Relaxed structures: RuCo3Ni3

Films of RuCo3Ni3 with (11-20) faces were cut to different thicknesses. Each has the bulk's composition, and bare surfaces. The in-plane lattice was held at the bulk's, and all atoms relaxed.

RuCo3Ni3 (R3m), spin-polarized, relaxed in PBEsol:
{"group": "R3m", "cell": {"a": 2.505, "c": 42.249}, "sites": [["Co", "3a", 0, 0, 0.0021], ["Co", "3a", 0, 0, 0.569], ["Co", "3a", 0, 0, 0.8562], ["Ni", "3a", 0, 0, 0.1427], ["Ni", "3a", 0, 0, 0.429], ["Ni", "3a", 0, 0, 0.7153], ["Ru", "3a", 0, 0, 0.2859]]}

The (11-20) surface of RuCo3Ni3 (R3m), 3.8 Å film, spin-polarized, relaxed in PBEsol:
21
Lattice="14.1571 0 0 -0.4433 4.3164 0 0 0 15.5052" pbc="T T F"
Ru 11.794 3.384 6.532
Co 9.984 0.307 6.622
Ni 1.962 0.905 6.619
Co 7.899 1.561 6.636
Co -0.139 2.145 6.621
Ni 5.774 2.795 6.618
Ni 3.647 4.012 6.619
Ni 5.991 0.647 7.753
Ru 12.017 1.236 7.753
Ni 3.869 1.853 7.753
Co 9.774 2.463 7.753
Ni 1.75 3.057 7.753
Co 7.659 3.741 7.753
Co -0.365 4.264 7.753
Co 9.984 0.307 8.883
Ni 1.962 0.905 8.886
Co 7.899 1.561 8.87
Co -0.139 2.145 8.884
Ni 5.774 2.795 8.887
Ni 3.647 4.012 8.886
Ru 11.794 3.384 8.973

The (11-20) surface of RuCo3Ni3 (R3m), 3.8 Å film, spin-polarized, relaxed in r2SCAN (doubtful):
21
Lattice="14.3489 0.0071 0 -0.4472 4.3539 0 0 0 15.5052" pbc="T T F"
Co 10.102 0.28 6.641
Ni 2.019 0.932 6.619
Co -0.101 2.154 6.636
Ni 5.838 2.823 6.619
Ru 11.955 3.402 6.552
Ni 3.702 4.057 6.623
Co 7.971 1.603 6.655
Ni 6.027 0.676 7.753
Ru 12.196 1.216 7.753
Ni 3.927 1.885 7.753
Co 9.877 2.481 7.753
Ni 1.823 3.078 7.753
Co 7.682 3.812 7.753
Co -0.283 4.307 7.753
Co 10.102 0.28 8.865
Ni 2.019 0.932 8.886
Co 7.971 1.603 8.851
Co -0.101 2.154 8.869
Ni 5.838 2.823 8.886
Ni 3.702 4.057 8.882
Ru 11.955 3.402 8.954

The (11-20) surface of RuCo3Ni3 (R3m), 5.0 Å film, spin-polarized, relaxed in PBEsol:
28
Lattice="14.1571 0 0 -0.4433 4.3164 0 0 0 16.7578" pbc="T T F"
Ru 11.79 3.394 6.522
Co 9.975 0.323 6.647
Ni 1.95 0.916 6.659
Co 7.894 1.553 6.705
Co -0.127 2.151 6.659
Ni 5.791 2.77 6.665
Ni 3.646 4 6.664
Ru 12.008 1.237 7.623
Ni 5.98 0.623 7.705
Ni 3.87 1.843 7.717
Co 9.783 2.481 7.706
Ni 1.758 3.062 7.716
Co 7.671 3.717 7.721
Co -0.372 4.304 7.71
Ni 1.98 0.903 9.042
Co 7.893 1.559 9.037
Co -0.15 2.146 9.047
Ni 3.648 4.001 9.041
Co 10.005 0.322 9.052
Ni 5.758 2.781 9.053
Ru 11.786 3.395 9.135
Ni 6.013 0.612 10.093
Ni 3.868 1.842 10.094
Co 9.754 2.481 10.111
Ni 1.729 3.074 10.099
Co 7.672 3.711 10.053
Co -0.349 4.309 10.099
Ru 12.012 1.236 10.236

The (11-20) surface of RuCo3Ni3 (R3m), 5.0 Å film, spin-polarized, relaxed in r2SCAN:
28
Lattice="14.3489 0.0071 0 -0.4472 4.3539 0 0 0 16.7578" pbc="T T F"
Ru 11.952 3.426 6.506
Ni 3.694 4.043 6.638
Co 10.115 0.313 6.661
Ni 1.995 0.943 6.671
Co 7.972 1.566 6.723
Co -0.107 2.172 6.679
Ni 5.861 2.786 6.66
Ru 12.171 1.252 7.634
Ni 6.039 0.62 7.687
Ni 3.932 1.869 7.723
Co 9.903 2.505 7.7
Ni 1.802 3.104 7.707
Co 7.773 3.754 7.711
Co -0.363 4.344 7.697
Co 7.997 1.577 9.047
Ni 3.708 4.046 9.035
Co 10.127 0.328 9.057
Ni 2.025 0.927 9.05
Co -0.139 2.167 9.061
Ni 5.816 2.797 9.071
Ru 11.948 3.429 9.123
Co 7.749 3.743 10.035
Ni 6.085 0.609 10.098
Ni 3.918 1.866 10.12
Co 9.891 2.49 10.097
Ni 1.771 3.12 10.087
Co -0.331 4.349 10.079
Ru 12.176 1.249 10.252

The (11-20) surface of RuCo3Ni3 (R3m), 6.3 Å film, spin-polarized, relaxed in PBEsol:
35
Lattice="14.1571 0 0 -0.4433 4.3164 0 0 0 18.0105" pbc="T T F"
Ru 11.782 3.393 6.488
Co 9.958 0.31 6.629
Co -0.109 2.16 6.634
Ni 1.966 0.911 6.666
Co 7.889 1.56 6.689
Ni 5.78 2.781 6.67
Ni 3.648 4.004 6.664
Ru 12.01 1.238 7.58
Ni 5.993 0.624 7.74
Ni 3.869 1.845 7.749
Co 9.78 2.472 7.719
Ni 1.751 3.065 7.747
Co -0.376 4.291 7.726
Co 7.673 3.723 7.756
Co 10.006 0.323 9.005
Ni 1.958 0.902 9.005
Co 7.902 1.538 9.005
Co -0.156 2.158 9.005
Ni 5.768 2.778 9.005
Ru 11.804 3.394 9.005
Ni 3.65 4.007 9.005
Ni 5.993 0.624 10.271
Ni 3.869 1.845 10.261
Co 9.78 2.472 10.291
Ni 1.751 3.065 10.263
Co 7.673 3.723 10.254
Co -0.376 4.291 10.285
Ru 12.01 1.238 10.43
Ni 1.966 0.911 11.344
Co 7.889 1.56 11.321
Ni 5.78 2.781 11.34
Ni 3.648 4.004 11.346
Co 9.958 0.31 11.381
Co -0.109 2.16 11.376
Ru 11.782 3.393 11.523

The (11-20) surface of RuCo3Ni3 (R3m), 6.3 Å film, spin-polarized, relaxed in r2SCAN:
35
Lattice="14.3489 0.0071 0 -0.4472 4.3539 0 0 0 18.0105" pbc="T T F"
Ru 11.957 3.437 6.459
Co -0.103 2.202 6.636
Ni 3.702 4.045 6.642
Co 10.081 0.271 6.65
Ni 2.019 0.953 6.664
Co 7.982 1.558 6.695
Ni 5.836 2.787 6.666
Ru 12.161 1.258 7.57
Co 0.12 0.005 7.699
Ni 6.051 0.616 7.73
Ni 3.924 1.87 7.746
Co 9.923 2.482 7.728
Ni 1.793 3.115 7.733
Co 7.733 3.743 7.735
Co 10.126 0.311 9.005
Ni 1.996 0.941 9.005
Co 8.01 1.523 9.005
Co -0.156 2.206 9.005
Ni 5.845 2.785 9.005
Ru 11.977 3.453 9.005
Ni 3.701 4.041 9.005
Co 0.12 0.005 10.311
Ni 6.051 0.616 10.28
Ni 3.924 1.87 10.264
Co 9.923 2.482 10.283
Ni 1.793 3.115 10.278
Co 7.733 3.743 10.276
Ru 12.161 1.258 10.441
Ni 2.019 0.953 11.346
Co 7.982 1.558 11.316
Ni 5.836 2.787 11.344
Co 10.081 0.271 11.36
Co -0.103 2.202 11.375
Ni 3.702 4.045 11.368
Ru 11.957 3.437 11.551
